Relaxed structures: Pt

In pure Pt, every Pt atom was replaced by Ni, Cu or Pd. Each began in the structure of Pt, and the atoms and the lattice relaxed within its symmetry.

Pt (Fm-3m), relaxed in LDA (Quantum ESPRESSO):
{"group": "Fm-3m", "cell": {"a": 3.889}, "sites": [["Pt", "4a", 0, 0, 0]]}
